Relaxed structures: NaCu4S4

The amount of I in NaCu4S4 was varied, by putting it in place of one S atom (next to 4 Cu) in cells of 36 and 9 atoms. In each cell the atoms and the lattice relaxed.

NaCu4S4 (P-3m1), relaxed in PBEsol (GPAW):
{"group": "P-3m1", "cell": {"a": 3.774, "c": 12.018}, "sites": [["Cu", "2d", "1/3", "2/3", 0.3085], ["Cu", "2d", "1/3", "2/3", 0.8516], ["Na", "1b", 0, 0, 0.5], ["S", "2c", 0, 0, 0.0878], ["S", "2d", "1/3", "2/3", 0.6591]]}

I substituting for S (next to 4 Cu) in NaCu4S4 (P-3m1), 6.25% I, relaxed in PBEsol (GPAW):
{"group": "P3m1", "cell": {"a": 7.627, "c": 12.098}, "sites": [["Cu", "1a", 0, 0, 0.3105], ["Cu", "1a", 0, 0, 0.8775], ["Cu", "1c", "2/3", "1/3", 0.1461], ["Cu", "1c", "2/3", "1/3", 0.7142], ["Cu", "3d", 0.001, 0.5005, 0.3057], ["Cu", "3d", 0.167, 0.334, 0.1462], ["Cu", "3d", 0.2004, 0.4009, 0.7045], ["Cu", "3d", 0.5002, 0.0003, 0.8501], ["I", "1a", 0, 0, 0.6585], ["Na", "1b", "1/3", "2/3", 0.4939], ["Na", "3d", 0.3474, 0.1737, 0.4904], ["S", "1b", "1/3", "2/3", 0.087], ["S", "1b", "1/3", "2/3", 0.9098], ["S", "1c", "2/3", "1/3", 0.3359], ["S", "3d", 0.1667, 0.3334, 0.3375], ["S", "3d", 0.3345, 0.1672, 0.0884], ["S", "3d", 0.3359, 0.1679, 0.913], ["S", "3d", 0.508, 0.016, 0.653]]}

I substituting for S (next to 4 Cu) in NaCu4S4 (P-3m1), 25% I, relaxed in PBEsol (GPAW):
9
Lattice="1.9637 -3.3107 -0.0441 1.9637 3.3107 0.0441 0 0.1661 12.7793" pbc="T T T"
S 1.945 3.134 1.445
Cu 1.945 -1.265 1.855
Cu 1.945 1.944 3.552
S 1.945 -0.308 4.144
Na 1.945 -2.547 5.764
I 1.945 1.811 8.217
Cu 1.945 -2.534 9.625
Cu 1.945 0.844 11.383
S 1.945 3.098 11.722
